Relaxed structures: In6GaP4As3

In In6GaP4As3, one P atom in 8 (site 1 of 4) was replaced by Ge or Sb. All runs used one cell of 28 atoms, in which the atoms and the lattice relaxed.

In6GaP4As3 (P1), relaxed in r2SCAN:
28
Lattice="1.1693 4.1839 -5.8119 -1.1691 4.1826 5.811 14.9821 -2.0914 0.0154" pbc="T T T"
In 5.184 4.184 -4.926
As 13.887 2.092 -4.789
In 9.387 4.184 -4.102
P 2.89 4.184 -3.759
In 13.576 4.184 -3.252
P 7.015 4.184 -3.14
Ga 2.573 2.092 -2.508
P 11.201 4.184 -2.294
In 6.667 2.092 -1.713
P 0.438 2.091 -1.47
P 0.438 6.275 -1.47
In 10.898 2.092 -0.865
As 4.239 2.091 -0.691
As 4.239 6.275 -0.691
In 0.17 0 0.004
In 0.17 4.183 0.003
As 8.491 2.092 0.177
As 8.491 6.275 0.176
In 4.015 4.183 0.885
As 12.718 2.091 1.022
In 8.218 4.183 1.709
P 1.721 4.183 2.052
In 12.407 4.183 2.559
P 5.846 4.183 2.672
Ga 1.403 2.091 3.304
P 10.031 4.183 3.517
In 5.498 2.092 4.098
In 9.729 2.092 4.947

In6GaP4As3 (P1), relaxed in PBEsol:
28
Lattice="1.1646 4.1672 -5.7889 -1.1644 4.1649 5.7872 14.9168 -2.0827 0.0144" pbc="T T T"
In 5.163 4.167 -4.906
As 13.831 2.084 -4.77
In 9.347 4.167 -4.083
P 2.879 4.166 -3.746
In 13.516 4.167 -3.238
P 6.985 4.167 -3.127
Ga 2.558 2.084 -2.506
P 11.152 4.167 -2.285
In 6.636 2.084 -1.708
P 0.433 2.083 -1.463
P 0.433 6.249 -1.464
In 10.852 2.084 -0.862
As 4.217 2.083 -0.689
As 4.217 6.249 -0.69
In 0.175 0 0.001
In 0.175 4.166 0.001
As 8.454 2.083 0.175
As 8.454 6.249 0.175
In 3.999 4.166 0.882
As 12.667 2.083 1.018
In 8.182 4.166 1.705
P 1.715 4.165 2.043
In 12.351 4.166 2.55
P 5.821 4.166 2.661
Ga 1.394 2.083 3.282
P 9.987 4.165 3.503
In 5.471 2.083 4.08
In 9.687 2.083 4.926

In6GaP4As3 (P1), relaxed in r2SCAN+D3(BJ):
28
Lattice="1.1637 4.1637 -5.7848 -1.1635 4.1624 5.7839 14.9139 -2.0813 0.016" pbc="T T T"
In 5.16 4.164 -4.903
As 13.826 2.082 -4.767
In 9.345 4.164 -4.081
P 2.877 4.163 -3.74
In 13.515 4.164 -3.235
P 6.983 4.164 -3.125
Ga 2.561 2.082 -2.499
P 11.15 4.163 -2.283
In 6.634 2.082 -1.704
P 0.437 2.081 -1.463
P 0.437 6.244 -1.463
In 10.848 2.082 -0.859
As 4.217 2.081 -0.688
As 4.217 6.245 -0.689
In 0.171 0 0.003
In 0.171 4.163 0.003
As 8.452 2.081 0.176
As 8.452 6.245 0.175
In 3.997 4.163 0.881
As 12.662 2.081 1.017
In 8.181 4.163 1.703
P 1.713 4.163 2.044
In 12.352 4.163 2.549
P 5.819 4.163 2.659
Ga 1.397 2.081 3.285
P 9.987 4.163 3.501
In 5.471 2.082 4.08
In 9.684 2.081 4.925

In6GaP4As3 (P1), relaxed in HSE06:
28
Lattice="1.1694 4.1831 -5.81 -1.1695 4.1841 5.8107 14.981 -2.0919 0.0141" pbc="T T T"
In 5.188 4.183 -4.924
As 13.885 2.091 -4.787
In 9.386 4.183 -4.099
P 2.892 4.184 -3.768
In 13.571 4.183 -3.251
P 7.015 4.184 -3.137
Ga 2.573 2.092 -2.51
P 11.198 4.183 -2.292
In 6.671 2.092 -1.712
P 0.432 2.092 -1.469
P 0.432 6.275 -1.469
In 10.898 2.091 -0.864
As 4.244 2.092 -0.688
As 4.244 6.276 -0.688
In 0.166 0 0.001
In 0.166 4.183 0.002
As 8.492 2.092 0.179
As 8.492 6.275 0.18
In 4.019 4.184 0.886
As 12.716 2.092 1.024
In 8.216 4.183 1.711
P 1.722 4.184 2.042
In 12.402 4.183 2.56
P 5.846 4.184 2.674
Ga 1.403 2.092 3.301
P 10.028 4.184 3.518
In 5.501 2.092 4.098
In 9.728 2.092 4.946

In6GaP4As3 (P1), relaxed in HISS:
28
Lattice="1.1622 4.1534 -5.7711 -1.1628 4.1547 5.7719 14.8817 -2.0781 0.0118" pbc="T T T"
In 5.155 4.153 -4.893
As 13.792 2.076 -4.756
In 9.324 4.152 -4.073
P 2.873 4.154 -3.745
In 13.481 4.152 -3.23
P 6.969 4.154 -3.117
Ga 2.557 2.077 -2.493
P 11.123 4.154 -2.278
In 6.627 2.077 -1.7
P 0.43 2.077 -1.46
P 0.43 6.231 -1.459
In 10.824 2.076 -0.859
As 4.216 2.077 -0.685
As 4.216 6.231 -0.685
In 0.162 0 0.002
In 0.162 4.154 0.002
As 8.436 2.077 0.177
As 8.436 6.231 0.178
In 3.992 4.153 0.879
As 12.63 2.076 1.015
In 8.161 4.153 1.699
P 1.711 4.155 2.027
In 12.319 4.153 2.541
P 5.807 4.155 2.655
Ga 1.394 2.077 3.278
P 9.961 4.154 3.493
In 5.465 2.077 4.071
In 9.662 2.077 4.912

Ge substituting for P (site 1 of 4) in In6GaP4As3 (P1), 1 in 8, relaxed in r2SCAN:
28
Lattice="1.1715 4.1657 -5.836 -1.1771 4.1853 5.849 15.0628 -2.0977 0.0148" pbc="T T T"
In 1.332 4.177 -5.784
In 5.202 4.149 -4.956
As 13.934 2.095 -4.814
In 9.391 4.157 -4.131
P 2.929 4.171 -3.766
P 7.029 4.163 -3.161
In 13.582 4.156 -3.222
Ga 2.59 2.083 -2.517
Ga 2.632 6.243 -2.499
P 11.187 4.167 -2.324
In 6.692 2.077 -1.716
P 0.439 2.087 -1.473
Ge 0.431 6.274 -1.486
In 10.947 2.082 -0.87
As 4.26 2.087 -0.688
As 4.317 6.262 -0.693
In 0.16 4.16 0.054
As 8.528 2.085 0.172
As 8.551 6.259 0.182
In 4.046 4.185 0.898
As 12.76 2.068 1.026
In 8.269 4.172 1.73
P 1.756 4.178 2.073
In 12.482 4.175 2.578
P 5.889 4.179 2.687
P 10.089 4.177 3.537
In 5.562 2.085 4.124
In 9.789 2.081 4.969

Ge substituting for P (site 1 of 4) in In6GaP4As3 (P1), 1 in 8, relaxed in PBEsol:
28
Lattice="1.1654 4.1543 -5.8064 -1.17 4.1691 5.816 15.0016 -2.0891 0.0201" pbc="T T T"
In 5.177 4.139 -4.927
As 13.886 2.094 -4.782
In 9.348 4.148 -4.104
P 2.913 4.159 -3.748
In 13.519 4.146 -3.199
P 6.997 4.152 -3.142
Ga 2.571 2.075 -2.514
Ga 2.617 6.227 -2.495
P 11.137 4.155 -2.309
In 6.66 2.072 -1.704
P 0.433 2.08 -1.465
Ge 0.423 6.252 -1.475
In 10.909 2.076 -0.861
As 4.237 2.081 -0.685
As 4.297 6.242 -0.691
In 0.168 0.016 0.043
In 0.168 4.142 0.043
As 8.495 2.079 0.172
As 8.521 6.239 0.181
In 4.031 4.172 0.896
As 12.717 2.058 1.026
In 8.239 4.159 1.728
P 1.75 4.161 2.059
In 12.436 4.16 2.565
P 5.868 4.165 2.674
P 10.054 4.163 3.52
In 5.541 2.079 4.105
In 9.759 2.075 4.947

Ge substituting for P (site 1 of 4) in In6GaP4As3 (P1), 1 in 8, relaxed in r2SCAN+D3(BJ):
28
Lattice="1.1649 4.1485 -5.8058 -1.1703 4.1653 5.8168 14.9948 -2.0881 0.0188" pbc="T T T"
In 5.175 4.132 -4.929
As 13.874 2.087 -4.785
In 9.346 4.141 -4.107
P 2.912 4.153 -3.745
In 13.52 4.14 -3.2
P 6.995 4.145 -3.144
Ga 2.575 2.073 -2.506
Ga 2.619 6.218 -2.488
P 11.135 4.149 -2.311
In 6.658 2.069 -1.705
P 0.437 2.078 -1.465
Ge 0.429 6.244 -1.477
In 10.898 2.073 -0.862
As 4.237 2.078 -0.685
As 4.296 6.234 -0.69
In 0.162 0.013 0.049
In 0.162 4.141 0.051
As 8.489 2.076 0.171
As 8.514 6.231 0.18
In 4.028 4.166 0.894
As 12.705 2.058 1.023
In 8.233 4.154 1.724
P 1.748 4.158 2.064
In 12.429 4.155 2.567
P 5.863 4.16 2.673
P 10.047 4.158 3.519
In 5.538 2.076 4.103
In 9.748 2.072 4.946

Ge substituting for P (site 1 of 4) in In6GaP4As3 (P1), 1 in 8, relaxed in HSE06:
28
Lattice="1.1744 4.1738 -5.8377 -1.1761 4.1789 5.8411 15.0764 -2.0912 0.0177" pbc="T T T"
In 5.217 4.161 -4.955
As 13.949 2.1 -4.814
In 9.398 4.17 -4.132
P 2.936 4.175 -3.78
P 7.039 4.171 -3.16
In 13.58 4.17 -3.227
Ga 2.597 2.086 -2.519
P 11.193 4.173 -2.326
In 6.705 2.085 -1.718
P 0.435 2.088 -1.48
Ge 0.427 6.268 -1.504
In 10.954 2.089 -0.873
As 4.273 2.088 -0.688
As 4.334 6.264 -0.696
In 0.155 0.02 0.058
In 0.157 4.153 0.06
As 8.538 2.088 0.172
As 8.565 6.263 0.178
In 4.063 4.187 0.892
As 12.77 2.072 1.023
In 8.277 4.176 1.724
P 1.77 4.178 2.058
In 12.486 4.175 2.576
P 5.899 4.179 2.683
Ga 1.472 2.086 3.333
P 10.097 4.177 3.532
In 5.575 2.088 4.121
In 9.796 2.083 4.964

Sb substituting for P (site 1 of 4) in In6GaP4As3 (P1), 1 in 8, relaxed in r2SCAN:
28
Lattice="1.1823 4.2163 -5.8587 -1.1823 4.2148 5.8576 15.101 -2.1078 0.0057" pbc="T T T"
In 5.239 4.205 -4.993
As 13.949 2.104 -4.837
In 9.395 4.215 -4.181
P 2.973 4.217 -3.774
P 7.046 4.214 -3.179
Ga 2.618 2.108 -2.498
P 11.161 4.215 -2.338
In 6.731 2.108 -1.746
P 0.449 2.108 -1.477
Sb 0.409 6.324 -1.484
In 10.96 2.111 -0.903
As 4.298 2.108 -0.691
As 4.38 6.323 -0.687
In 0.144 0.128 0.123
In 0.148 4.09 0.125
As 8.548 2.108 0.165
As 8.583 6.323 0.172
In 4.088 4.225 0.876
As 12.76 2.111 1.017
In 8.294 4.217 1.703
P 1.806 4.213 2.084
In 12.289 0 2.474
In 12.5 4.215 2.583
P 5.917 4.217 2.684
Ga 1.607 2.107 3.306
P 10.107 4.216 3.533
In 5.606 2.108 4.114
In 9.799 2.105 4.954

Sb substituting for P (site 1 of 4) in In6GaP4As3 (P1), 1 in 8, relaxed in PBEsol:
28
Lattice="1.178 4.1976 -5.8386 -1.1779 4.1952 5.8369 15.0417 -2.0979 0.0051" pbc="T T T"
In 5.218 4.187 -4.975
As 13.899 2.094 -4.822
In 9.353 4.196 -4.165
P 2.963 4.196 -3.762
P 7.016 4.195 -3.167
Ga 2.607 2.099 -2.498
P 11.111 4.196 -2.33
In 6.703 2.098 -1.741
P 0.446 2.099 -1.474
Sb 0.404 6.296 -1.483
In 10.918 2.101 -0.9
As 4.279 2.098 -0.689
As 4.362 6.293 -0.685
In 0.149 0.131 0.124
In 0.154 4.069 0.126
As 8.515 2.099 0.164
As 8.551 6.294 0.171
In 4.074 4.206 0.875
As 12.715 2.103 1.011
In 8.26 4.198 1.7
P 1.803 4.195 2.076
In 12.232 0.001 2.465
In 12.449 4.196 2.579
P 5.895 4.198 2.676
Ga 1.601 2.097 3.288
P 10.067 4.196 3.52
In 5.584 2.098 4.098
In 9.763 2.096 4.937

Sb substituting for P (site 1 of 4) in In6GaP4As3 (P1), 1 in 8, relaxed in r2SCAN+D3(BJ):
28
Lattice="1.1766 4.1955 -5.8312 -1.1766 4.194 5.8301 15.0309 -2.0974 0.0062" pbc="T T T"
In 5.213 4.184 -4.97
As 13.885 2.093 -4.815
In 9.348 4.194 -4.161
P 2.959 4.195 -3.754
P 7.011 4.192 -3.164
Ga 2.606 2.098 -2.49
P 11.106 4.194 -2.327
In 6.697 2.097 -1.737
P 0.448 2.098 -1.471
Sb 0.407 6.293 -1.478
In 10.909 2.1 -0.898
As 4.275 2.097 -0.688
As 4.359 6.291 -0.684
In 0.145 0.128 0.124
In 0.149 4.069 0.126
As 8.508 2.098 0.164
As 8.544 6.291 0.171
In 4.069 4.205 0.872
As 12.702 2.102 1.012
In 8.256 4.196 1.696
P 1.799 4.194 2.077
In 12.23 0 2.463
In 12.444 4.195 2.574
P 5.891 4.197 2.672
Ga 1.6 2.096 3.289
P 10.062 4.195 3.516
In 5.58 2.098 4.095
In 9.755 2.095 4.932

Sb substituting for P (site 1 of 4) in In6GaP4As3 (P1), 1 in 8, relaxed in HSE06:
28
Lattice="1.1823 4.2149 -5.8557 -1.1824 4.2158 5.8563 15.1009 -2.1079 0.005" pbc="T T T"
In 5.244 4.204 -4.988
As 13.948 2.103 -4.834
In 9.396 4.213 -4.175
P 2.974 4.216 -3.782
P 7.049 4.213 -3.175
Ga 2.617 2.108 -2.499
P 11.162 4.215 -2.335
In 6.735 2.107 -1.744
P 0.441 2.108 -1.475
Sb 0.406 6.324 -1.483
In 10.961 2.11 -0.901
As 4.303 2.108 -0.689
As 4.382 6.323 -0.684
In 0.14 0.126 0.12
In 0.144 4.091 0.123
As 8.55 2.108 0.168
As 8.584 6.323 0.175
In 4.091 4.225 0.878
As 12.76 2.112 1.019
In 8.292 4.216 1.705
P 1.807 4.215 2.074
In 12.289 -0.001 2.474
In 12.494 4.215 2.584
P 5.917 4.218 2.686
Ga 1.606 2.107 3.301
P 10.103 4.216 3.534
In 5.607 2.108 4.114
In 9.799 2.105 4.953

Sb substituting for P (site 1 of 4) in In6GaP4As3 (P1), 1 in 8, relaxed in HISS:
28
Lattice="1.1747 4.1846 -5.8165 -1.1754 4.186 5.8174 15.0002 -2.0939 0.0034" pbc="T T T"
In 5.21 4.174 -4.956
As 13.853 2.088 -4.802
In 9.335 4.182 -4.148
P 2.954 4.186 -3.759
P 7.003 4.183 -3.155
Ga 2.601 2.092 -2.484
P 11.089 4.184 -2.321
In 6.69 2.091 -1.732
P 0.44 2.093 -1.465
Sb 0.405 6.279 -1.471
In 10.887 2.094 -0.896
As 4.274 2.092 -0.686
As 4.353 6.277 -0.681
In 0.136 0.125 0.12
In 0.139 4.061 0.123
As 8.492 2.093 0.166
As 8.525 6.277 0.173
In 4.064 4.194 0.871
As 12.672 2.096 1.012
In 8.236 4.186 1.693
P 1.794 4.185 2.058
In 12.209 -0.001 2.459
In 12.411 4.184 2.567
P 5.877 4.188 2.667
Ga 1.596 2.092 3.279
P 10.036 4.186 3.51
In 5.57 2.092 4.086
In 9.731 2.089 4.92
